Relaxed structures: HInO2

Films of HInO2 with (100) faces were cut to different thicknesses. Each has the bulk's composition, and bare surfaces. The in-plane lattice was held at the bulk's, and all atoms relaxed.

HInO2 (Pmn21), relaxed in r2SCAN+rVV10:
{"group": "Pmn2_1", "cell": {"a": 3.284, "b": 4.583, "c": 5.279}, "sites": [["H", "2a", 0, 0.8034, 0.4749], ["In", "2a", 0, 0.7275, 0.9966], ["O", "2a", 0, 0.5228, 0.6348], ["O", "2a", 0, 0.9831, 0.3591]]}

The (100) surface of HInO2 (Pmn21), 6.7 Å film, relaxed in PBE:
16
Lattice="4.6514 0 0 0 5.373 0 0 0 18.0036" pbc="T T F"
H 3.796 0.232 6.272
O 4.513 0.945 6.421
O 2.578 4.477 6.366
In 3.445 2.708 6.856
In 1.326 5.336 7.86
O 2.172 1.879 8.31
H 0.965 2.809 8.348
O 0.171 3.478 8.306
H 3.687 0.122 9.656
O 4.48 0.791 9.698
O 2.479 4.566 9.694
In 3.325 2.649 10.144
In 1.207 0.021 11.148
O 2.074 1.79 11.638
O 0.138 3.632 11.583
H 0.855 2.919 11.732

The (100) surface of HInO2 (Pmn21), 6.7 Å film, relaxed in r2SCAN+rVV10:
16
Lattice="4.5824 0 0 0 5.2783 0 0 0 18.0036" pbc="T T F"
H 3.733 0.227 6.311
O 2.505 4.404 6.417
O 4.444 0.927 6.475
In 3.383 2.664 6.873
In 1.281 5.249 7.907
O 2.148 1.851 8.331
O 0.147 3.405 8.341
H 0.945 2.752 8.378
H 3.638 0.113 9.625
O 4.436 0.766 9.663
O 2.435 4.491 9.673
In 3.302 2.609 10.097
In 1.2 0.025 11.13
O 0.138 3.566 11.528
O 2.077 1.765 11.587
H 0.849 2.866 11.692

The (100) surface of HInO2 (Pmn21), 10.0 Å film, relaxed in PBE:
24
Lattice="4.6514 0 0 0 5.373 0 0 0 21.3394" pbc="T T F"
H 3.794 0.256 6.304
O 4.517 0.963 6.438
O 2.548 4.511 6.405
In 3.438 2.731 6.775
In 1.327 5.349 7.973
O 2.193 1.917 8.272
H 0.969 2.796 8.31
O 0.156 3.449 8.289
H 3.765 0.113 9.733
O 2.453 4.612 9.748
O 4.582 0.74 9.752
In 3.383 2.673 9.981
In 1.269 5.36 11.359
O 2.199 1.926 11.591
H 0.887 2.8 11.607
O 0.069 3.426 11.587
H 3.682 0.109 13.029
O 4.496 0.762 13.051
O 2.458 4.604 13.067
In 3.325 2.662 13.366
In 1.213 0.044 14.564
O 2.103 1.824 14.934
O 0.135 3.65 14.901
H 0.857 2.943 15.036

The (100) surface of HInO2 (Pmn21), 10.0 Å film, relaxed in r2SCAN+rVV10:
24
Lattice="4.5824 0 0 0 5.2783 0 0 0 21.3394" pbc="T T F"
H 3.74 0.24 6.373
O 4.456 0.936 6.524
O 2.493 4.431 6.473
In 3.387 2.682 6.827
In 1.29 5.259 8.021
O 2.166 1.882 8.314
O 0.146 3.391 8.335
H 0.957 2.749 8.358
H 3.697 0.115 9.74
O 4.511 0.734 9.761
O 2.408 4.529 9.758
In 3.34 2.63 9.989
In 1.243 5.269 11.35
O 2.174 1.89 11.581
H 0.885 2.754 11.599
O 0.071 3.373 11.578
H 3.626 0.11 12.981
O 4.437 0.752 13.004
O 2.417 4.521 13.025
In 3.292 2.62 13.319
In 1.196 0.042 14.512
O 0.126 3.576 14.815
O 2.089 1.792 14.867
H 0.842 2.879 14.966

The (100) surface of HInO2 (Pmn21), 13.3 Å film, relaxed in PBE:
32
Lattice="4.6514 0 0 0 5.373 0 0 0 24.6751" pbc="T T F"
H 3.791 0.266 6.311
O 4.515 0.972 6.441
O 2.542 4.523 6.415
In 3.436 2.74 6.751
In 1.329 5.355 8.001
O 2.192 1.929 8.254
H 0.97 2.8 8.291
O 0.155 3.453 8.273
H 3.777 0.121 9.762
O 4.596 0.744 9.776
O 2.45 4.624 9.773
In 3.391 2.683 9.94
In 1.282 5.366 11.42
O 2.215 1.942 11.561
H 0.91 2.796 11.569
O 0.083 3.415 11.559
H 3.742 0.109 13.106
O 4.568 0.728 13.116
O 2.436 4.629 13.114
In 3.369 2.679 13.255
In 1.261 5.37 14.735
O 2.201 1.937 14.902
H 0.875 2.808 14.913
O 0.056 3.43 14.899
H 3.681 0.114 16.385
O 4.497 0.766 16.402
O 2.459 4.615 16.421
In 3.322 2.668 16.674
In 1.216 0.054 17.924
O 0.136 3.659 18.234
O 2.109 1.836 18.261
H 0.86 2.952 18.364

The (100) surface of HInO2 (Pmn21), 13.3 Å film, relaxed in r2SCAN+rVV10:
32
Lattice="4.5824 0 0 0 5.2783 0 0 0 24.6751" pbc="T T F"
H 3.742 0.245 6.409
O 2.492 4.441 6.506
O 4.46 0.942 6.555
In 3.389 2.688 6.828
In 1.295 5.265 8.07
O 2.168 1.892 8.32
O 0.148 3.395 8.343
H 0.961 2.753 8.363
H 3.709 0.123 9.796
O 4.524 0.739 9.811
O 2.406 4.539 9.808
In 3.348 2.639 9.977
In 1.254 5.274 11.433
O 2.186 1.904 11.575
H 0.908 2.751 11.587
O 0.086 3.365 11.576
H 3.675 0.112 13.088
O 4.497 0.726 13.099
O 2.396 4.543 13.1
In 3.328 2.634 13.242
In 1.235 0 14.699
O 2.176 1.9 14.867
H 0.874 2.763 14.88
O 0.059 3.378 14.864
H 3.621 0.114 16.312
O 4.434 0.756 16.332
O 2.415 4.531 16.355
In 3.288 2.625 16.605
In 1.194 0.049 17.847
O 0.123 3.581 18.12
O 2.09 1.802 18.169
H 0.84 2.884 18.266

The (100) surface of HInO2 (Pmn21), 16.7 Å film, relaxed in PBE:
40
Lattice="4.6514 0 0 0 5.373 0 0 0 28.0108" pbc="T T F"
H 3.79 0.271 6.312
O 4.515 0.978 6.44
O 2.54 4.53 6.417
In 3.435 2.746 6.741
In 1.329 5.359 8.009
O 2.191 1.935 8.247
H 0.971 2.804 8.282
O 0.155 3.457 8.266
H 3.78 0.126 9.771
O 4.599 0.748 9.784
O 2.449 4.629 9.782
In 3.393 2.688 9.925
In 1.287 5.369 11.441
O 2.216 1.948 11.547
O 0.088 3.418 11.546
H 0.916 2.798 11.554
H 3.753 0.116 13.133
O 4.581 0.732 13.139
O 2.437 4.636 13.136
In 3.377 2.686 13.221
In 1.274 0 14.789
O 2.214 1.949 14.875
H 0.898 2.802 14.878
O 0.071 3.419 14.872
H 3.735 0.111 16.457
O 4.563 0.731 16.465
O 2.435 4.635 16.464
In 3.365 2.682 16.57
In 1.258 0.002 18.086
O 2.202 1.943 18.229
H 0.872 2.813 18.239
O 0.052 3.434 18.227
H 3.68 0.117 19.729
O 4.497 0.77 19.745
O 2.46 4.621 19.764
In 3.322 2.673 20.001
In 1.217 0.059 21.27
O 2.111 1.843 21.594
O 0.137 3.664 21.571
H 0.861 2.958 21.699

The (100) surface of HInO2 (Pmn21), 16.7 Å film, relaxed in r2SCAN+rVV10:
40
Lattice="4.5824 0 0 0 5.2783 0 0 0 28.0108" pbc="T T F"
H 3.742 0.249 6.437
O 2.491 4.447 6.534
O 4.46 0.945 6.581
In 3.389 2.693 6.845
In 1.295 5.268 8.103
O 2.168 1.897 8.338
H 0.962 2.756 8.38
O 0.149 3.399 8.361
H 3.712 0.128 9.831
O 4.527 0.742 9.846
O 2.405 4.544 9.842
In 3.35 2.644 9.988
In 1.259 5.276 11.479
O 2.187 1.909 11.586
H 0.914 2.753 11.596
O 0.091 3.368 11.588
H 3.686 0.118 13.142
O 4.508 0.73 13.149
O 2.396 4.549 13.147
In 3.336 2.641 13.235
In 1.246 0.002 14.776
O 2.186 1.91 14.863
H 0.897 2.758 14.869
O 0.074 3.369 14.862
H 3.669 0.114 16.415
O 4.492 0.729 16.423
O 2.395 4.548 16.425
In 3.324 2.637 16.532
In 1.232 0.004 18.023
O 2.177 1.905 18.169
H 0.87 2.767 18.179
O 0.055 3.381 18.165
H 3.62 0.117 19.631
O 4.434 0.76 19.65
O 2.415 4.536 19.673
In 3.287 2.629 19.907
In 1.194 0.054 21.166
O 0.122 3.584 21.429
O 2.091 1.808 21.477
H 0.841 2.888 21.574
